Relaxed structures: Cu2ZnSnSe4

In Cu2ZnSnSe4, one Cu atom in 10 (site 1 of 2) was replaced by Sc, Hf or Re. All runs used one cell of 40 atoms, in which the atoms and the lattice relaxed.

Sc substituting for Cu (site 1 of 2) in Cu2ZnSnSe4 (I-4), 1 in 10, relaxed in r2SCAN:
{"group": "I-4", "cell": {"a": 12.854, "c": 11.515}, "sites": [["Cu", "2c", 0, 0.5, 0.25], ["Cu", "8g", 0.1011, 0.3002, 0.5012], ["Cu", "8g", 0.1058, 0.8002, 0.746], ["Sc", "2a", 0, 0, 0], ["Se", "8g", 0.0413, 0.1606, 0.8738], ["Se", "8g", 0.0494, 0.6598, 0.6214], ["Se", "8g", 0.0496, 0.6367, 0.1184], ["Se", "8g", 0.0609, 0.1497, 0.3839], ["Se", "8g", 0.2394, 0.753, 0.8832], ["Sn", "2d", 0, 0.5, 0.75], ["Sn", "8g", 0.0984, 0.794, 0.2547], ["Zn", "2b", 0, 0, 0.5], ["Zn", "8g", 0.0999, 0.3069, 0.0034]]}

Sc substituting for Cu (site 1 of 2) in Cu2ZnSnSe4 (I-4), 1 in 10, relaxed in PBEsol:
{"group": "I-4", "cell": {"a": 12.75, "c": 11.446}, "sites": [["Cu", "2c", 0, 0.5, 0.25], ["Cu", "8g", 0.101, 0.3004, 0.5017], ["Cu", "8g", 0.1054, 0.8006, 0.7458], ["Sc", "2a", 0, 0, 0], ["Se", "8g", 0.0402, 0.1612, 0.8736], ["Se", "8g", 0.0493, 0.6617, 0.6205], ["Se", "8g", 0.0498, 0.635, 0.1176], ["Se", "8g", 0.0623, 0.1502, 0.3849], ["Se", "8g", 0.2373, 0.7528, 0.8836], ["Sn", "2d", 0, 0.5, 0.75], ["Sn", "8g", 0.0985, 0.7938, 0.2547], ["Zn", "2b", 0, 0, 0.5], ["Zn", "8g", 0.1001, 0.3066, 0.0035]]}

Hf substituting for Cu (site 1 of 2) in Cu2ZnSnSe4 (I-4), 1 in 10, relaxed in r2SCAN:
{"group": "I-4", "cell": {"a": 12.844, "c": 11.603}, "sites": [["Cu", "2c", 0, 0.5, 0.25], ["Cu", "8g", 0.1004, 0.3011, 0.5029], ["Cu", "8g", 0.1097, 0.8013, 0.744], ["Hf", "2a", 0, 0, 0], ["Se", "8g", 0.035, 0.1588, 0.8772], ["Se", "8g", 0.0503, 0.6356, 0.119], ["Se", "8g", 0.0508, 0.6599, 0.6228], ["Se", "8g", 0.0607, 0.1508, 0.3859], ["Se", "8g", 0.2389, 0.7542, 0.8854], ["Sn", "2d", 0, 0.5, 0.75], ["Sn", "8g", 0.0992, 0.7946, 0.2552], ["Zn", "2b", 0, 0, 0.5], ["Zn", "8g", 0.0986, 0.3087, 0.0057]]}

Hf substituting for Cu (site 1 of 2) in Cu2ZnSnSe4 (I-4), 1 in 10, relaxed in PBEsol:
{"group": "I-4", "cell": {"a": 12.744, "c": 11.522}, "sites": [["Cu", "2c", 0, 0.5, 0.25], ["Cu", "8g", 0.0999, 0.3013, 0.5033], ["Cu", "8g", 0.1095, 0.8015, 0.7439], ["Hf", "2a", 0, 0, 0], ["Se", "8g", 0.0337, 0.1599, 0.8768], ["Se", "8g", 0.0505, 0.634, 0.1181], ["Se", "8g", 0.0509, 0.6618, 0.6218], ["Se", "8g", 0.0618, 0.1512, 0.3865], ["Se", "8g", 0.2372, 0.7536, 0.8857], ["Sn", "2d", 0, 0.5, 0.75], ["Sn", "8g", 0.0994, 0.7948, 0.2546], ["Zn", "2b", 0, 0, 0.5], ["Zn", "8g", 0.0989, 0.3082, 0.0058]]}

Re substituting for Cu (site 1 of 2) in Cu2ZnSnSe4 (I-4), 1 in 10, relaxed in r2SCAN:
{"group": "I-4", "cell": {"a": 12.783, "c": 11.531}, "sites": [["Cu", "2c", 0, 0.5, 0.25], ["Cu", "8g", 0.0981, 0.302, 0.5013], ["Cu", "8g", 0.1081, 0.8033, 0.7488], ["Re", "2a", 0, 0, 0], ["Se", "8g", 0.0315, 0.1497, 0.8842], ["Se", "8g", 0.0492, 0.6367, 0.1192], ["Se", "8g", 0.0518, 0.6611, 0.6245], ["Se", "8g", 0.0581, 0.1511, 0.3825], ["Se", "8g", 0.2401, 0.7523, 0.8868], ["Sn", "2d", 0, 0.5, 0.75], ["Sn", "8g", 0.1019, 0.7972, 0.2516], ["Zn", "2b", 0, 0, 0.5], ["Zn", "8g", 0.0984, 0.3045, 0.0022]]}

Re substituting for Cu (site 1 of 2) in Cu2ZnSnSe4 (I-4), 1 in 10, relaxed in PBEsol:
{"group": "I-4", "cell": {"a": 12.689, "c": 11.465}, "sites": [["Cu", "2c", 0, 0.5, 0.25], ["Cu", "8g", 0.0979, 0.3019, 0.5013], ["Cu", "8g", 0.1089, 0.8031, 0.7486], ["Re", "2a", 0, 0, 0], ["Se", "8g", 0.0293, 0.15, 0.8841], ["Se", "8g", 0.0495, 0.6351, 0.1183], ["Se", "8g", 0.0513, 0.6633, 0.6237], ["Se", "8g", 0.0593, 0.1514, 0.3831], ["Se", "8g", 0.2383, 0.7522, 0.888], ["Sn", "2d", 0, 0.5, 0.75], ["Sn", "8g", 0.1025, 0.7975, 0.2513], ["Zn", "2b", 0, 0, 0.5], ["Zn", "8g", 0.0985, 0.3049, 0.0017]]}
